Computed properties of LiTiPt2 (P4/mmm)

LiTiPt2 was built from MgNbPt2 (P4/mmm) by replacing Mg by Li, then replacing Nb by Ti.

PBEsol: plane-wave DFT (VASP), gave the structure
HSE06: hybrid DFT (VASP), at the PBEsol geometry
MACE-MPA-0: machine-learned potential, relaxed for itself
TM: meta-GGA DFT (VASP), relaxed for itself

Computing times, on virtual CPUs of a shared Intel Xeon server
Method | k-points | One run
PBEsol (VASP) | 13×13×6 | not given
TM (VASP) | 13×13×6 | not given
HSE06 (VASP) | 12×12×6 | not given
RPA@r2SCAN (VASP) | n/a | not given
MACE-MPA-0 | n/a | under 1 s on 1 CPU
PBEsol+DMFT (w2dynamics) | 18×18×10 | 7.5 min on 8 CPUs
One run is the wall time to compute the 4-atom cell from scratch, at fixed geometry with those k-points, plus any analysis of its bands, orbitals and charges, which differs between methods. HSE06 (VASP) takes its exact exchange from every second k-point along each axis. The RPA's time for a cell covers about twenty starts of its program, on the primitive cell and several k-meshes, which count as one run. DMFT's k-points and times are for primitive cells, which can have fewer atoms, and one run covers its bands and all the iterations of its loop.

The cell's proportions changed by 37% as it relaxed. PBEsol: This metal's shear constants change too much with the k-mesh or smearing to give. The Fermi velocity is from interpolated bands, which at times puts it 10 to 20% too low. HSE06 tends to make a metal's bands too wide and its moments too large, so a GGA is often nearer to measurement. TM is Tao and Mo's meta-GGA, which comes from an expansion of the density matrix. The density of states is a broadened average over interpolated bands, and can be 20% or more from the value at the Fermi level itself.

The crystal is tetragonal (P4/mmm). Its primitive cell in extended XYZ format, in Å:
4
Lattice="3.1724 0 0 0 3.1724 0 0 0 5.592" pbc="T T T"
Li 0 0 0
Ti 0 0 2.796
Pt 1.586 1.586 1.372
Pt 1.586 1.586 4.22

Property | Method and value
Formation energy (eV/atom) | PBEsol gives −0.808, MACE-MPA-0 gives −0.852, TM gives −0.735
Volume per atom (Å³) | PBEsol gives 14.07, MACE-MPA-0 gives 14.62, TM gives 14.11
Bulk modulus (GPa) | PBEsol gives 165
Density of states at E_F (states/eV per atom) | PBEsol gives 0.56, HSE06 gives 0.31, TM gives 0.53
Highest phonon at Γ (cm⁻¹) | PBEsol gives 500, MACE-MPA-0 gives 467
Mean Fermi velocity (10⁵ m/s) | PBEsol gives 4.1, HSE06 gives 7.4, TM gives 4.3

It has no band gap in PBEsol, and the states at the Fermi level are mainly Ti d and Pt d. It has none in HSE06 either. Dynamical mean-field theory (PBEsol+DMFT in w2dynamics; U = 3.7 eV and J = 0.57 eV on Ti d) describes the paramagnet at 600 K. Such results depend on U and J. The paramagnet is a Fermi liquid. It has a mass enhancement of 1.1 and no large unscreened d moment.

At 0 K, MACE-MPA-0 finds almost no stiffness against one strain. The RPA's numerical error is about 5 meV per atom in a crystal with a clear gap and 15 in one without, or at times three times that, so it doesn't resolve smaller differences. In RPA@r2SCAN (VASP), at the PBEsol geometry and so with some strain energy, this crystal's formation energy from the elements is −0.808 eV/atom.